Relaxed structures: KNaPH

A uniaxial stress strained KNaPH along [11-20]. Positive strain is tensile. Indices refer to the conventional cell of the ordered crystal (P3m1). The atoms and the rest of the lattice relaxed, so that the only stress is the imposed one.

KNaPH (P3m1), relaxed in HSE06 (VASP):
{"group": "P3m1", "cell": {"a": 4.974, "c": 4.336}, "sites": [["H", "1a", 0, 0, 0.1757], ["K", "1b", "1/3", "2/3", 0.9984], ["Na", "1c", "2/3", "1/3", 0.5116], ["P", "1a", 0, 0, 0.5079]]}

KNaPH (P3m1), relaxed in PBEsol (GPAW):
{"group": "P3m1", "cell": {"a": 4.945, "c": 4.189}, "sites": [["H", "1a", 0, 0, 0.1619], ["K", "1b", "1/3", "2/3", 0.0052], ["Na", "1c", "2/3", "1/3", 0.5157], ["P", "1a", 0, 0, 0.5109]]}

KNaPH (P3m1), relaxed in BEEF-vdW (VASP):
{"group": "P3m1", "cell": {"a": 5.024, "c": 4.44}, "sites": [["H", "1a", 0, 0, 0.184], ["K", "1b", "1/3", "2/3", 0.9941], ["Na", "1c", "2/3", "1/3", 0.5069], ["P", "1a", 0, 0, 0.5087]]}

KNaPH (P3m1), relaxed in AM05 (SIESTA):
{"group": "P3m1", "cell": {"a": 4.988, "c": 4.279}, "sites": [["H", "1a", 0, 0, 0.1661], ["K", "1b", "1/3", "2/3", 0.003], ["Na", "1c", "2/3", "1/3", 0.5126], ["P", "1a", 0, 0, 0.5121]]}

KNaPH (P3m1), -1.5% uniaxial strain along [11-20], relaxed in HSE06 (VASP):
{"group": "Cm", "cell": {"a": 8.67, "b": 4.9, "c": 4.342, "beta": 90.04}, "sites": [["H", "2a", 0.3323, 0, 0.1759], ["K", "2a", 0.4983, 0.5, 0.9984], ["Na", "2a", 0.1671, 0.5, 0.5118], ["P", "2a", 0.3356, 0, 0.5076]]}

KNaPH (P3m1), -1.5% uniaxial strain along [11-20], relaxed in PBEsol (GPAW):
{"group": "Cm", "cell": {"a": 8.618, "b": 4.87, "c": 4.195, "beta": 90.06}, "sites": [["H", "2a", 0.3319, 0, 0.1625], ["K", "2a", 0.4986, 0.5, 0.0049], ["Na", "2a", 0.1672, 0.5, 0.5154], ["P", "2a", 0.3357, 0, 0.5109]]}

KNaPH (P3m1), -1.5% uniaxial strain along [11-20], relaxed in r2SCAN (VASP):
{"group": "Cm", "cell": {"a": 8.645, "b": 4.886, "c": 4.32, "beta": 90.14}, "sites": [["H", "2a", 0.3326, 0, 0.1737], ["K", "2a", 0.4987, 0.5, 0.0011], ["Na", "2a", 0.1666, 0.5, 0.5123], ["P", "2a", 0.3354, 0, 0.5066]]}

KNaPH (P3m1), -1.5% uniaxial strain along [11-20], relaxed in BEEF-vdW (VASP):
{"group": "Cm", "cell": {"a": 8.753, "b": 4.948, "c": 4.448, "beta": 90.08}, "sites": [["H", "2a", 0.3317, 0, 0.8157], ["K", "2a", 0.4987, 0.5, 0.0061], ["Na", "2a", 0.1672, 0.5, 0.4927], ["P", "2a", 0.3357, 0, 0.4918]]}

KNaPH (P3m1), -1.5% uniaxial strain along [11-20], relaxed in AM05 (SIESTA):
{"group": "Cm", "cell": {"a": 8.694, "b": 4.913, "c": 4.285, "beta": 90.02}, "sites": [["H", "2a", 0.3325, 0, 0.8332], ["K", "2a", 0.4981, 0.5, 0.9976], ["Na", "2a", 0.1671, 0.5, 0.4878], ["P", "2a", 0.3357, 0, 0.4877]]}

KNaPH (P3m1), +1.5% uniaxial strain along [11-20], relaxed in HSE06 (VASP):
{"group": "Cm", "cell": {"a": 8.567, "b": 5.049, "c": 4.332, "beta": 90.01}, "sites": [["H", "2a", 0.1656, 0.5, 0.8243], ["K", "2a", 0.4984, 0.5, 0.0018], ["Na", "2a", 0.3338, 0, 0.4884], ["P", "2a", 0.1688, 0.5, 0.4919]]}

KNaPH (P3m1), +1.5% uniaxial strain along [11-20], relaxed in PBEsol (GPAW):
{"group": "Cm", "cell": {"a": 8.515, "b": 5.019, "c": 4.185, "beta": 90.06}, "sites": [["H", "2a", 0.1653, 0.5, 0.1615], ["K", "2a", 0.4987, 0.5, 0.0053], ["Na", "2a", 0.3338, 0, 0.516], ["P", "2a", 0.1688, 0.5, 0.5109]]}

KNaPH (P3m1), +1.5% uniaxial strain along [11-20], relaxed in r2SCAN (VASP):
{"group": "Cm", "cell": {"a": 8.547, "b": 5.035, "c": 4.31, "beta": 90.13}, "sites": [["H", "2a", 0.1661, 0.5, 0.1728], ["K", "2a", 0.4988, 0.5, 0.0016], ["Na", "2a", 0.3332, 0, 0.5129], ["P", "2a", 0.1685, 0.5, 0.5063]]}

KNaPH (P3m1), +1.5% uniaxial strain along [11-20], relaxed in BEEF-vdW (VASP):
{"group": "Cm", "cell": {"a": 8.651, "b": 5.099, "c": 4.436, "beta": 90.14}, "sites": [["H", "2a", 0.1648, 0.5, 0.8161], ["K", "2a", 0.4987, 0.5, 0.006], ["Na", "2a", 0.3341, 0, 0.493], ["P", "2a", 0.169, 0.5, 0.4912]]}

KNaPH (P3m1), +1.5% uniaxial strain along [11-20], relaxed in AM05 (SIESTA):
{"group": "Cm", "cell": {"a": 8.589, "b": 5.063, "c": 4.275, "beta": 90.03}, "sites": [["H", "2a", 0.1659, 0.5, 0.834], ["K", "2a", 0.4983, 0.5, 0.9972], ["Na", "2a", 0.3337, 0, 0.4875], ["P", "2a", 0.1688, 0.5, 0.4877]]}

KNaPH (P3m1), +3% uniaxial strain along [11-20], relaxed in HSE06 (VASP):
{"group": "Cm", "cell": {"a": 8.525, "b": 5.123, "c": 4.336, "beta": 90.03}, "sites": [["H", "2a", 0.1644, 0.5, 0.8238], ["K", "2a", 0.497, 0.5, 0.0022], ["Na", "2a", 0.3344, 0, 0.4884], ["P", "2a", 0.1709, 0.5, 0.4918]]}

KNaPH (P3m1), +3% uniaxial strain along [11-20], relaxed in PBEsol (GPAW):
{"group": "Cm", "cell": {"a": 8.47, "b": 5.093, "c": 4.183, "beta": 90.11}, "sites": [["H", "2a", 0.1643, 0.5, 0.1614], ["K", "2a", 0.4974, 0.5, 0.0054], ["Na", "2a", 0.3343, 0, 0.5161], ["P", "2a", 0.1707, 0.5, 0.5107]]}

KNaPH (P3m1), +3% uniaxial strain along [11-20], relaxed in r2SCAN (VASP):
{"group": "Cm", "cell": {"a": 8.505, "b": 5.109, "c": 4.308, "beta": 90.23}, "sites": [["H", "2a", 0.1656, 0.5, 0.1733], ["K", "2a", 0.4976, 0.5, 0.0015], ["Na", "2a", 0.3332, 0, 0.512], ["P", "2a", 0.1702, 0.5, 0.5069]]}

KNaPH (P3m1), +3% uniaxial strain along [11-20], relaxed in BEEF-vdW (VASP):
{"group": "Cm", "cell": {"a": 8.601, "b": 5.174, "c": 4.434, "beta": 90.27}, "sites": [["H", "2a", 0.162, 0.5, 0.816], ["K", "2a", 0.4975, 0.5, 0.0065], ["Na", "2a", 0.3355, 0, 0.4924], ["P", "2a", 0.1716, 0.5, 0.4914]]}

KNaPH (P3m1), +3% uniaxial strain along [11-20], relaxed in AM05 (SIESTA):
{"group": "Cm", "cell": {"a": 8.543, "b": 5.138, "c": 4.276, "beta": 90.12}, "sites": [["H", "2a", 0.1647, 0.5, 0.8336], ["K", "2a", 0.4966, 0.5, 0.9976], ["Na", "2a", 0.3344, 0, 0.4876], ["P", "2a", 0.1709, 0.5, 0.4874]]}

KNaPH (P3m1), +3% uniaxial strain along [11-20], other dimensions held, relaxed in HSE06 (VASP):
{"group": "Cm", "cell": {"a": 8.615, "b": 5.123, "c": 4.336, "beta": 90.0}, "sites": [["H", "2a", 0.1654, 0.5, 0.1763], ["K", "2a", 0.4974, 0.5, 0.9974], ["Na", "2a", 0.3342, 0, 0.5116], ["P", "2a", 0.1697, 0.5, 0.5084]]}

KNaPH (P3m1), +3% uniaxial strain along [11-20], other dimensions held, relaxed in PBEsol (GPAW):
{"group": "Cm", "cell": {"a": 8.564, "b": 5.093, "c": 4.189, "beta": 90.0}, "sites": [["H", "2a", 0.1651, 0.5, 0.162], ["K", "2a", 0.4978, 0.5, 0.0049], ["Na", "2a", 0.3341, 0, 0.5159], ["P", "2a", 0.1696, 0.5, 0.5109]]}

KNaPH (P3m1), +3% uniaxial strain along [11-20], other dimensions held, relaxed in r2SCAN (VASP):
{"group": "Cm", "cell": {"a": 8.592, "b": 5.109, "c": 4.314, "beta": 90.0}, "sites": [["H", "2a", 0.166, 0.5, 0.1732], ["K", "2a", 0.498, 0.5, 0.0011], ["Na", "2a", 0.3333, 0, 0.5129], ["P", "2a", 0.1694, 0.5, 0.5065]]}

KNaPH (P3m1), +3% uniaxial strain along [11-20], other dimensions held, relaxed in BEEF-vdW (VASP):
{"group": "Cm", "cell": {"a": 8.701, "b": 5.174, "c": 4.44, "beta": 90.0}, "sites": [["H", "2a", 0.1661, 0.5, 0.1836], ["K", "2a", 0.4979, 0.5, 0.9938], ["Na", "2a", 0.3333, 0, 0.5081], ["P", "2a", 0.1693, 0.5, 0.5083]]}

KNaPH (P3m1), +3% uniaxial strain along [11-20], other dimensions held, relaxed in AM05 (SIESTA):
{"group": "Cm", "cell": {"a": 8.64, "b": 5.138, "c": 4.279, "beta": 90.0}, "sites": [["H", "2a", 0.1656, 0.5, 0.1662], ["K", "2a", 0.4971, 0.5, 0.0026], ["Na", "2a", 0.3343, 0, 0.5126], ["P", "2a", 0.1697, 0.5, 0.5123]]}
